Crystal record: Ru2NiCu (P4mm)

This crystal was built from Ru2PtCu (P4mm; itself made from Pt by substitution) by replacing Pt by Ni.

Structure relaxed by PBEsol in the program VASP. Relaxed separately: the machine-learned potential MACE-MPA-0.

Computing times, on virtual CPUs of a shared server
Method | k-points | One run
PBEsol (VASP) | 14×14×5 | 98 s on 1 CPU
LAK (VASP) | 14×14×5 | 6.6 min on 1 CPU
MACE-MPA-0 | n/a | under 1 s on 1 CPU
One run is the wall time to compute the 4-atom cell from scratch, at fixed geometry with those k-points, plus any analysis of its bands, orbitals and charges, which differs between methods.

The properties listed below are for a state with no moment on Ni. The plasma energy is the unscreened one, from the bands' slopes on the Fermi surface, which was sampled on a fine grid of its own, and not on the k-mesh. It is not the plasmon's energy, which is shifted by transitions between bands. Among metals that have been measured, Drude fits to optical data mostly come within 10% of such values for simple and noble metals. They are up to about 40% lower for transition metals and their compounds, and lower still for strongly correlated ones. The mean over directions is a root mean square. The product ρλ of resistivity and mean free path follows from the Fermi surface alone, which was sampled on a fine grid of its own, and not on the k-mesh. It assumes one mean free path λ for all electrons, and gives neither ρ nor λ by itself. The smaller it is, the less resistivity a thin film's or wire's surfaces add. As a guide to real films it is rough: among metals that have been measured, fits to resistivity against thickness match it for some, and are larger for most, at times tenfold. The mean over directions is a harmonic one, and can be far from the value in any one direction: here the values in the basal plane and along c differ by a factor of up to 1.8.

Property | Method and value
Formation energy (eV/atom) | PBEsol gives 0.144, MACE-MPA-0 gives 0.131
Volume per atom (Å³) | PBEsol gives 12.24, MACE-MPA-0 gives 12.82
Drude plasma energy (mean over directions), in eV | PBEsol gives 6.02
Resistivity times mean free path, ρλ (mean over directions), in 10⁻¹⁶ Ω m² | PBEsol gives 5.73

It has no band gap in PBEsol, and the states at the Fermi level are mainly Ru d and Ni d.

At 0 K, PBEsol finds no imaginary vibration at the zone centre. In PBEsol it is unstable against its elements.

data_Ru2NiCu
_symmetry_space_group_name_H-M 'P4mm'
_symmetry_Int_Tables_number 99
_cell_length_a 2.636
_cell_length_b 2.636
_cell_length_c 7.048
_cell_angle_alpha 90
_cell_angle_beta 90
_cell_angle_gamma 90
loop_
_atom_site_label
_atom_site_fract_x
_atom_site_fract_y
_atom_site_fract_z
Cu1 0.5 0.5 0.7625
Ru1 0.5 0.5 0.2442
Ru2 0 0 0.4992
Ni1 0 0 0.9941